Crystal record: YInO3 (R3c)

YInO3 was derived from Y2O3 (Ia-3) by relaxing it anew from a structure of space group R-3c, then replacing 50% of the Y by Lu in an ordered pattern, then replacing Lu by In.

Method
The geometry is from PBEsol (our DFT code, 420 eV cutoff) under symmetry constraints. Single-point runs followed with the hybrid HSE06 (our DFT code) and r2SCAN (GPAW). Values from the machine-learned potential MACE-MPA-0 follow a separate relaxation.

Computing times, on virtual CPUs of a shared Intel Xeon (Granite Rapids) server
Method | k-points | One run
PBEsol (our DFT code) | 6×6×6 | 61 s on 1 CPU
r2SCAN (GPAW) | 6×6×6 | not given
HSE06 (our DFT code) | 3×3×3 | 61 s on 1 CPU
MACE-MPA-0 | n/a | under 1 s on 1 CPU
One run is the wall time to compute the 10-atom cell from scratch, at fixed geometry with those k-points, plus any analysis of its bands, orbitals and charges, which differs between methods.

In PBEsol, the valence edge lies off the points of symmetry and was only roughly located, which at times puts the hole mass 10% or more off.

Structure
The crystal is trigonal (R3c). Its primitive cell in POSCAR format:
YInO3
1.0
2.8158 -4.9125 -1.6257
0 -4.9125 3.2514
-2.8158 -4.9125 -1.6257
O In Y
6 2 2
Direct
0.266 0.9466 0.5334
0.0334 0.4466 0.766
0.4466 0.766 0.0334
0.5334 0.266 0.9466
0.9466 0.5334 0.266
0.766 0.0334 0.4466
0.1437 0.1437 0.1437
0.6437 0.6437 0.6437
0.3604 0.3604 0.3604
0.8604 0.8604 0.8604

Y has 6 O at 2.22 to 2.33 Å; In has 6 O at 2.13 to 2.26 Å.

Stability
At 0 K, PBEsol finds no imaginary vibration at the zone centre.

Properties
Property | Method and value
Band gap (eV) | PBEsol gives 2.66, HSE06 gives 4.24, r2SCAN gives 3.32
Formation energy (eV/atom) | PBEsol gives −2.601, MACE-MPA-0 gives −2.681
Volume per atom (Å³) | PBEsol gives 13.49, MACE-MPA-0 gives 14.12
Bulk modulus (GPa) | PBEsol gives 150, MACE-MPA-0 gives 145
Harmonic-mean electron mass (m_e) | PBEsol gives 0.378
Harmonic-mean hole mass (m_e) | PBEsol gives 2.04
Shear modulus (GPa) | PBEsol gives 57, MACE-MPA-0 gives 57

In PBEsol the gap is indirect; the valence edge is mainly O p.